Relaxed structures: Ti2AlN

One point defect at a time was put into Ti2AlN: Ti vacancy (site 1 of 2); Ti vacancy (site 2 of 2); Al interstitial. The perfect cell has 28 atoms. Its lattice was held, and the atoms relaxed.

A neutral Ti vacancy (site 1 of 2) in Ti2AlN (R3m), 28-atom cell, relaxed in r2SCAN:
{"group": "R3", "cell": {"a": 7.852, "c": 20.564}, "sites": [["Al", "3a", 0, 0, 0.4417], ["Al", "9b", 0.0415, 0.2336, 0.1091], ["Al", "9b", 0.1408, 0.7112, 0.4426], ["N", "3a", 0, 0, 0.6104], ["N", "9b", 0.0453, 0.2379, 0.2776], ["N", "9b", 0.1349, 0.7145, 0.6092], ["Ti", "3a", 0, 0, 0.2208], ["Ti", "9b", 0.0446, 0.2296, 0.8896], ["Ti", "9b", 0.0535, 0.2422, 0.6652], ["Ti", "9b", 0.1397, 0.716, 0.9991], ["Ti", "9b", 0.1486, 0.7201, 0.2189]]}

A neutral Ti vacancy (site 1 of 2) in Ti2AlN (R3m), 28-atom cell, relaxed in PBEsol:
{"group": "R3", "cell": {"a": 7.819, "c": 20.431}, "sites": [["Al", "3a", 0, 0, 0.5583], ["Al", "9b", 0.0455, 0.8081, 0.224], ["Al", "9b", 0.1417, 0.4332, 0.5576], ["N", "3a", 0, 0, 0.3899], ["N", "9b", 0.0477, 0.8032, 0.0571], ["N", "9b", 0.1408, 0.4286, 0.3893], ["Ti", "3a", 0, 0, 0.779], ["Ti", "9b", 0.0489, 0.8063, 0.6681], ["Ti", "9b", 0.0535, 0.8153, 0.4474], ["Ti", "9b", 0.1446, 0.4247, 0.0019], ["Ti", "9b", 0.1479, 0.4361, 0.7768]]}

A neutral Ti vacancy (site 2 of 2) in Ti2AlN (R3m), 28-atom cell, relaxed in r2SCAN:
{"group": "R3", "cell": {"a": 7.852, "c": 20.564}, "sites": [["Al", "3a", 0, 0, 0.1566], ["Al", "9b", 0.0505, 0.2405, 0.8232], ["Al", "9b", 0.1393, 0.7151, 0.1573], ["N", "3a", 0, 0, 0.3249], ["N", "9b", 0.0476, 0.2464, 0.9919], ["N", "9b", 0.1393, 0.7112, 0.3241], ["Ti", "3a", 0, 0, 0.7128], ["Ti", "9b", 0.0462, 0.2411, 0.6012], ["Ti", "9b", 0.053, 0.238, 0.3818], ["Ti", "9b", 0.146, 0.7204, 0.9353], ["Ti", "9b", 0.148, 0.7117, 0.711]]}

A neutral Ti vacancy (site 2 of 2) in Ti2AlN (R3m), 28-atom cell, relaxed in PBEsol:
{"group": "R3", "cell": {"a": 7.819, "c": 20.431}, "sites": [["Al", "3a", 0, 0, 0.8432], ["Al", "9b", 0.049, 0.8068, 0.5092], ["Al", "9b", 0.1441, 0.4274, 0.8432], ["N", "3a", 0, 0, 0.6751], ["N", "9b", 0.0449, 0.8063, 0.3426], ["N", "9b", 0.136, 0.4218, 0.6752], ["Ti", "3a", 0, 0, 0.2874], ["Ti", "9b", 0.0453, 0.8144, 0.9559], ["Ti", "9b", 0.0533, 0.812, 0.731], ["Ti", "9b", 0.1391, 0.4257, 0.065], ["Ti", "9b", 0.1484, 0.4285, 0.2853]]}

A neutral Al interstitial in Ti2AlN (R3m), 28-atom cell, relaxed in r2SCAN:
29
Lattice="-5.9358 5.1405 0 7.4197 2.5703 0 4.4518 -0.8568 -6.8545" pbc="T T T"
Ti 2.874 1.583 -6.8
Ti 5.889 1.591 -6.775
Ti 8.901 1.608 -6.78
Ti 1.456 4.185 -6.846
Ti 7.319 4.155 -6.839
Ti 5.936 6.76 -6.811
N 4.404 0.751 -5.646
N 7.375 0.751 -5.648
N -0.055 3.306 -5.638
N 2.915 3.303 -5.638
N 5.885 3.309 -5.643
N 8.853 3.315 -5.643
N 4.403 5.884 -5.643
Ti 1.414 2.457 -4.512
Ti 4.432 2.47 -4.499
Ti 7.421 2.474 -4.463
Ti 2.873 5.006 -4.456
Ti 5.832 5.012 -4.493
Ti 2.952 -0.106 -4.43
Ti -0.055 5.016 -4.428
Al 1.598 1.083 -2.2
Al 4.203 1.108 -2.195
Al 6.467 3.701 -2.211
Al -1.195 3.776 -2.233
Al 1.396 3.812 -2.234
Al 3.942 3.778 -2.223
Al 0.919 6.289 -2.202
Al 3.588 6.309 -2.22
Ti -0.07 5.025 -0.005

A neutral Al interstitial in Ti2AlN (R3m), 28-atom cell, relaxed in PBEsol:
29
Lattice="-5.9104 5.1186 0 7.3881 2.5593 0 4.4328 -0.8531 -6.8104" pbc="T T T"
Ti 2.863 1.578 -6.75
Ti 7.291 4.139 -6.786
Ti 1.448 4.167 -6.791
Ti 4.366 4.151 -6.804
Ti 5.906 6.731 -6.759
Ti 5.861 1.585 -6.726
Ti 8.857 1.601 -6.731
N 4.383 0.747 -5.608
N 7.341 0.748 -5.609
N -0.054 3.294 -5.603
N 2.903 3.292 -5.605
N 5.86 3.296 -5.608
N 8.814 3.301 -5.607
N 4.383 5.86 -5.606
Ti 1.41 2.447 -4.488
Ti 4.41 2.46 -4.477
Ti 5.81 4.992 -4.47
Ti 2.935 -0.104 -4.414
Ti 7.383 2.464 -4.444
Ti -0.056 4.997 -4.411
Ti 2.863 4.987 -4.435
Al 1.59 1.078 -2.188
Al 4.187 1.102 -2.183
Al 6.435 3.682 -2.197
Al -1.182 3.758 -2.217
Al 1.39 3.791 -2.217
Al 3.921 3.757 -2.207
Al 0.924 6.258 -2.189
Al 3.584 6.28 -2.204
